Relaxed structures: InAl3O6

One point defect at a time was put into InAl3O6: O vacancy (4-fold site); In vacancy; Li interstitial. The perfect cell has 40 atoms. Its lattice was held, and the atoms relaxed.

A neutral Li interstitial in InAl3O6 (R3), 40-atom cell, relaxed in PBE:
{"group": "R3", "cell": {"a": 10.009, "c": 13.462}, "sites": [["Al", "3a", 0, 0, 0.1712], ["Al", "3a", 0, 0, 0.6372], ["Al", "3a", 0, 0, 0.8348], ["Al", "9b", 0.0023, 0.5006, 0.8498], ["Al", "9b", 0.1669, 0.8328, 0.4862], ["Al", "9b", 0.1674, 0.8318, 0.9778], ["In", "3a", 0, 0, 0.3841], ["In", "9b", 0.0026, 0.4992, 0.3703], ["Li", "3a", 0, 0, 0.0017], ["O", "9b", 0.0114, 0.3415, 0.5757], ["O", "9b", 0.0116, 0.8396, 0.5733], ["O", "9b", 0.0341, 0.1704, 0.0863], ["O", "9b", 0.0367, 0.6799, 0.0844], ["O", "9b", 0.1347, 0.4551, 0.0832], ["O", "9b", 0.1574, 0.0324, 0.7455], ["O", "9b", 0.1617, 0.159, 0.2474], ["O", "9b", 0.1662, 0.6687, 0.5767]]}
